Relaxed structures: HgGaTeI

Sheets with different numbers of (0001) layers were taken from layered HgGaTeI, stacked as in the bulk. Indices refer to the conventional cell of the ordered crystal (P3m1). Each sheet stands free in vacuum, and its atoms and in-plane lattice relaxed.

A sheet of HgGaTeI (P3m1), 1 layer, relaxed in HSE06+D3 (VASP):
4
Lattice="4.1448 0 0 -2.0724 3.5895 0 0 0 18.6278" pbc="T T F"
I 2.072 1.197 6.58
Hg 0 0 8.35
Ga 0 0 10.853
Te 0 2.393 12.081

A sheet of HgGaTeI (P3m1), 1 layer, relaxed in rVV10 (our DFT code):
4
Lattice="4.2095 0 0 -2.1048 3.6455 0 0 0 18.6278" pbc="T T F"
I 2.105 1.215 6.515
Hg 0 0 8.333
Ga 0 0 10.877
Te 0 2.43 12.139

A sheet of HgGaTeI (P3m1), 1 layer, relaxed in r2SCAN+D3(BJ) (our DFT code):
4
Lattice="4.1338 0 0 -2.0669 3.58 0 0 0 18.6278" pbc="T T F"
I 2.067 1.193 6.571
Hg 0 0 8.364
Ga 0 0 10.849
Te 0 2.387 12.08

A sheet of HgGaTeI (P3m1), 1 layer, relaxed in r2SCAN+rVV10 (our DFT code):
4
Lattice="4.1216 0 0 -2.0608 3.5694 0 0 0 18.6278" pbc="T T F"
I 2.061 1.19 6.57
Hg 0 0 8.364
Ga 0 0 10.847
Te 0 2.38 12.083

A sheet of HgGaTeI (P3m1), 2 layers, relaxed in HSE06+D3 (VASP):
8
Lattice="4.1472 0 0 -2.0736 3.5916 0 0 0 27.4845" pbc="T T F"
I 2.074 1.197 6.431
Hg 0 0 8.199
Ga 0 0 10.701
Te 0 2.394 11.925
I 2.074 1.197 15.596
Hg 0 0 17.358
Ga 0 0 19.859
Te 0 2.394 21.087

A sheet of HgGaTeI (P3m1), 2 layers, relaxed in rVV10 (our DFT code):
8
Lattice="4.2219 0 0 -2.1109 3.6562 0 0 0 27.4845" pbc="T T F"
I 2.111 1.219 6.493
Hg 0 0 8.303
Ga 0 0 10.849
Te 0 2.437 12.105
I 2.111 1.219 15.405
Hg 0 0 17.218
Ga 0 0 19.764
Te 0 2.437 21.019

A sheet of HgGaTeI (P3m1), 2 layers, relaxed in r2SCAN+D3(BJ) (our DFT code):
8
Lattice="4.1353 0 0 -2.0677 3.5813 0 0 0 27.4845" pbc="T T F"
I 2.068 1.194 6.49
Hg 0 0 8.281
Ga 0 0 10.766
Te 0 2.388 11.995
I 2.068 1.194 15.514
Hg 0 0 17.303
Ga 0 0 19.789
Te 0 2.388 21.019

A sheet of HgGaTeI (P3m1), 2 layers, relaxed in r2SCAN+rVV10 (our DFT code):
8
Lattice="4.1244 0 0 -2.0622 3.5718 0 0 0 27.4845" pbc="T T F"
I 2.062 1.191 6.491
Hg 0 0 8.284
Ga 0 0 10.767
Te 0 2.381 12.002
I 2.062 1.191 15.508
Hg 0 0 17.301
Ga 0 0 19.784
Te 0 2.381 21.019

A sheet of HgGaTeI (P3m1), 3 layers, relaxed in HSE06+D3 (VASP):
12
Lattice="4.1467 0 0 -2.0734 3.5912 0 0 0 36.3413" pbc="T T F"
I 2.073 1.197 6.249
Hg 0 0 8.017
Ga 0 0 10.519
Te 0 2.394 11.744
I 2.073 1.197 15.444
Hg 0 0 17.208
Ga 0 0 19.71
Te 0 2.394 20.934
I 2.073 1.197 24.631
Hg 0 0 26.395
Ga 0 0 28.897
Te 0 2.394 30.125

A sheet of HgGaTeI (P3m1), 3 layers, relaxed in rVV10 (our DFT code):
12
Lattice="4.2298 0 0 -2.1149 3.6631 0 0 0 36.3413" pbc="T T F"
I 2.115 1.221 6.5
Hg 0 0 8.305
Ga 0 0 10.851
Te 0 2.442 12.101
I 2.115 1.221 15.377
Hg 0 0 17.188
Ga 0 0 19.736
Te 0 2.442 20.983
I 2.115 1.221 24.263
Hg 0 0 26.077
Ga 0 0 28.625
Te 0 2.442 29.871

A sheet of HgGaTeI (P3m1), 3 layers, relaxed in r2SCAN+D3(BJ) (our DFT code):
12
Lattice="4.1358 0 0 -2.0679 3.5817 0 0 0 36.3413" pbc="T T F"
I 2.068 1.194 6.397
Hg 0 0 8.189
Ga 0 0 10.674
Te 0 2.388 11.902
I 2.068 1.194 15.43
Hg 0 0 17.219
Ga 0 0 19.704
Te 0 2.388 20.932
I 2.068 1.194 24.465
Hg 0 0 26.254
Ga 0 0 28.74
Te 0 2.388 29.969

A sheet of HgGaTeI (P3m1), 3 layers, relaxed in r2SCAN+rVV10 (our DFT code):
12
Lattice="4.1258 0 0 -2.0629 3.5731 0 0 0 36.3413" pbc="T T F"
I 2.063 1.191 6.416
Hg 0 0 8.208
Ga 0 0 10.691
Te 0 2.382 11.925
I 2.063 1.191 15.429
Hg 0 0 17.222
Ga 0 0 19.706
Te 0 2.382 20.939
I 2.063 1.191 24.44
Hg 0 0 26.232
Ga 0 0 28.716
Te 0 2.382 29.95
